Relaxed structures: InGa2P2As

One point defect at a time was put into InGa2P2As: P vacancy (site 1 of 4); Ga vacancy (site 3 of 4). The perfect cell has 36 atoms. Its lattice was held, and the atoms relaxed.

InGa2P2As (P3m1), relaxed in r2SCAN:
{"group": "P3m1", "cell": {"a": 4.012, "c": 19.699}, "sites": [["As", "1b", "1/3", "2/3", 0.1972], ["As", "1c", "2/3", "1/3", 0.54], ["Ga", "1a", 0, 0, 0.4984], ["Ga", "1a", 0, 0, 0.9983], ["Ga", "1b", "1/3", "2/3", 0.8412], ["Ga", "1c", "2/3", "1/3", 0.1555], ["In", "1b", "1/3", "2/3", 0.3308], ["In", "1c", "2/3", "1/3", 0.6736], ["P", "1a", 0, 0, 0.3791], ["P", "1a", 0, 0, 0.8784], ["P", "1b", "1/3", "2/3", 0.7218], ["P", "1c", "2/3", "1/3", 0.0356]]}

InGa2P2As (P3m1), relaxed in PBEsol:
{"group": "P3m1", "cell": {"a": 4.0, "c": 19.632}, "sites": [["As", "1b", "1/3", "2/3", 0.8027], ["As", "1c", "2/3", "1/3", 0.4598], ["Ga", "1a", 0, 0, 0.0016], ["Ga", "1a", 0, 0, 0.5016], ["Ga", "1b", "1/3", "2/3", 0.1586], ["Ga", "1c", "2/3", "1/3", 0.8446], ["In", "1b", "1/3", "2/3", 0.6692], ["In", "1c", "2/3", "1/3", 0.3263], ["P", "1a", 0, 0, 0.1218], ["P", "1a", 0, 0, 0.621], ["P", "1b", "1/3", "2/3", 0.2783], ["P", "1c", "2/3", "1/3", 0.9646]]}

InGa2P2As (P3m1), relaxed in r2SCAN+SOC:
{"group": "P3m1", "cell": {"a": 4.011, "c": 19.695}, "sites": [["As", "1b", "1/3", "2/3", 0.8027], ["As", "1c", "2/3", "1/3", 0.46], ["Ga", "1a", 0, 0, 0.0017], ["Ga", "1a", 0, 0, 0.5016], ["Ga", "1b", "1/3", "2/3", 0.1588], ["Ga", "1c", "2/3", "1/3", 0.8445], ["In", "1b", "1/3", "2/3", 0.6691], ["In", "1c", "2/3", "1/3", 0.3264], ["P", "1a", 0, 0, 0.1217], ["P", "1a", 0, 0, 0.621], ["P", "1b", "1/3", "2/3", 0.2782], ["P", "1c", "2/3", "1/3", 0.9644]]}

A neutral P vacancy (site 1 of 4) in InGa2P2As (P3m1), 36-atom cell, relaxed in r2SCAN:
35
Lattice="0 6.9487 0 -6.0178 3.4744 0 0 0 19.6987" pbc="T T T"
Ga -1.906 3.548 0.014
Ga -3.897 6.998 0.014
Ga -5.801 3.599 0.458
P -2.024 3.42 2.359
P -4.068 6.961 2.359
Ga -0.022 2.141 2.871
Ga -4.174 9.333 2.871
Ga -2.478 5.518 3.275
P -0.057 2.218 5.292
P -4.125 9.265 5.292
P -2.079 5.749 5.516
In -0.019 4.531 6.315
In -2.103 8.141 6.315
In -4.136 4.56 6.424
As -0.013 4.614 8.99
As -2.028 8.105 8.99
As -4.032 4.621 9.052
Ga -2.008 3.46 9.859
Ga -0.026 6.934 9.855
Ga -4.025 6.954 9.859
P -6.005 3.481 12.226
P -1.991 3.484 12.222
P -3.996 6.957 12.222
In -3.991 2.323 13.201
In -6.002 5.805 13.201
In -1.988 5.801 13.202
As -3.925 2.337 15.857
As -1.951 5.822 15.853
As -5.956 5.855 15.857
Ga -1.898 1.177 16.724
Ga -3.971 4.656 16.67
Ga -5.947 8.19 16.724
P -3.916 4.687 19.035
P -1.851 1.193 19.108
P -5.91 8.224 19.108

A neutral P vacancy (site 1 of 4) in InGa2P2As (P3m1), 36-atom cell, relaxed in PBEsol:
35
Lattice="0 6.9289 0 -6.0006 3.4645 0 0 0 19.6317" pbc="T T T"
Ga -1.892 3.542 0.019
Ga -3.879 6.983 0.019
Ga -5.779 3.592 0.475
P -2.02 3.394 2.358
P -4.071 6.947 2.358
Ga -0.018 2.098 2.84
Ga -4.192 9.329 2.84
Ga -2.47 5.503 3.264
P -0.058 2.207 5.256
P -4.118 9.239 5.256
P -2.076 5.73 5.508
In -0.017 4.513 6.283
In -2.1 8.122 6.283
In -4.133 4.543 6.398
As -4.021 4.607 9.019
As -0.012 4.599 8.95
As -2.024 8.083 8.95
Ga -2.001 3.449 9.822
Ga -4.014 6.936 9.822
Ga -0.028 6.913 9.818
P -5.988 3.472 12.187
P -1.985 3.475 12.183
P -3.983 6.937 12.183
In -3.978 2.316 13.158
In -5.984 5.79 13.158
In -1.982 5.785 13.16
As -3.908 2.329 15.806
As -5.937 5.844 15.806
As -1.946 5.806 15.803
Ga -3.961 4.642 16.618
Ga -1.887 1.173 16.676
Ga -5.928 8.173 16.676
P -3.903 4.676 18.98
P -1.832 1.19 19.056
P -5.886 8.211 19.056

A neutral P vacancy (site 1 of 4) in InGa2P2As (P3m1), 36-atom cell, relaxed in r2SCAN+SOC:
35
Lattice="0 6.9476 0 -6.0168 3.4738 0 0 0 19.6949" pbc="T T T"
Ga -1.905 3.548 0.013
Ga -3.897 6.997 0.013
Ga -5.801 3.598 0.459
P -2.023 3.419 2.358
P -4.067 6.959 2.358
Ga -0.022 2.141 2.871
Ga -4.174 9.331 2.871
Ga -2.478 5.517 3.275
P -0.057 2.218 5.291
P -4.124 9.263 5.291
P -2.078 5.748 5.516
In -0.019 4.531 6.315
In -2.102 8.14 6.315
In -4.136 4.56 6.422
As -4.031 4.62 9.05
As -0.012 4.613 8.989
As -2.028 8.104 8.989
Ga -2.007 3.459 9.857
Ga -0.025 6.933 9.853
Ga -4.024 6.953 9.857
P -6.005 3.481 12.224
P -1.991 3.484 12.221
P -3.995 6.955 12.221
In -3.99 2.322 13.198
In -6.001 5.804 13.198
In -1.988 5.8 13.199
As -1.951 5.821 15.85
As -3.924 2.337 15.853
As -5.955 5.854 15.853
Ga -1.898 1.177 16.72
Ga -3.971 4.655 16.666
Ga -5.946 8.189 16.72
P -3.917 4.686 19.031
P -1.85 1.193 19.104
P -5.909 8.223 19.104

A neutral Ga vacancy (site 3 of 4) in InGa2P2As (P3m1), 36-atom cell, relaxed in r2SCAN:
{"group": "P31m", "cell": {"a": 6.949, "c": 19.699}, "sites": [["As", "3c", 0, 0.332, 0.8002], ["As", "3c", 0, 0.6929, 0.4657], ["Ga", "1a", 0, 0, 0.0016], ["Ga", "2b", "1/3", "2/3", 0.0017], ["Ga", "2b", "1/3", "2/3", 0.5012], ["Ga", "3c", 0, 0.334, 0.1609], ["Ga", "3c", 0, 0.6669, 0.8425], ["In", "3c", 0, 0.3178, 0.6642], ["In", "3c", 0, 0.6676, 0.3317], ["P", "1a", 0, 0, 0.1227], ["P", "1a", 0, 0, 0.6025], ["P", "2b", "1/3", "2/3", 0.1225], ["P", "2b", "1/3", "2/3", 0.6209], ["P", "3c", 0, 0.3332, 0.2809], ["P", "3c", 0, 0.6662, 0.9636]]}

A neutral Ga vacancy (site 3 of 4) in InGa2P2As (P3m1), 36-atom cell, relaxed in PBEsol:
{"group": "P31m", "cell": {"a": 6.929, "c": 19.632}, "sites": [["As", "3c", 0, 0.2973, 0.5321], ["As", "3c", 0, 0.6686, 0.2011], ["Ga", "1a", 0, 0, 0.9983], ["Ga", "2b", "1/3", "2/3", 0.4995], ["Ga", "2b", "1/3", "2/3", 0.9981], ["Ga", "3c", 0, 0.3332, 0.1581], ["Ga", "3c", 0, 0.6658, 0.8383], ["In", "3c", 0, 0.3316, 0.6667], ["In", "3c", 0, 0.6871, 0.3373], ["P", "1a", 0, 0, 0.4053], ["P", "1a", 0, 0, 0.8765], ["P", "2b", "1/3", "2/3", 0.3794], ["P", "2b", "1/3", "2/3", 0.8769], ["P", "3c", 0, 0.334, 0.0365], ["P", "3c", 0, 0.6662, 0.7177]]}

A neutral Ga vacancy (site 3 of 4) in InGa2P2As (P3m1), 36-atom cell, relaxed in r2SCAN+SOC:
{"group": "P31m", "cell": {"a": 6.948, "c": 19.695}, "sites": [["As", "3c", 0, 0.3072, 0.5343], ["As", "3c", 0, 0.668, 0.1998], ["Ga", "1a", 0, 0, 0.9984], ["Ga", "2b", "1/3", "2/3", 0.4989], ["Ga", "2b", "1/3", "2/3", 0.9983], ["Ga", "3c", 0, 0.3331, 0.1575], ["Ga", "3c", 0, 0.666, 0.8391], ["In", "3c", 0, 0.3325, 0.6684], ["In", "3c", 0, 0.682, 0.3357], ["P", "1a", 0, 0, 0.3972], ["P", "1a", 0, 0, 0.8773], ["P", "2b", "1/3", "2/3", 0.3791], ["P", "2b", "1/3", "2/3", 0.8775], ["P", "3c", 0, 0.3338, 0.0364], ["P", "3c", 0, 0.6668, 0.7191]]}
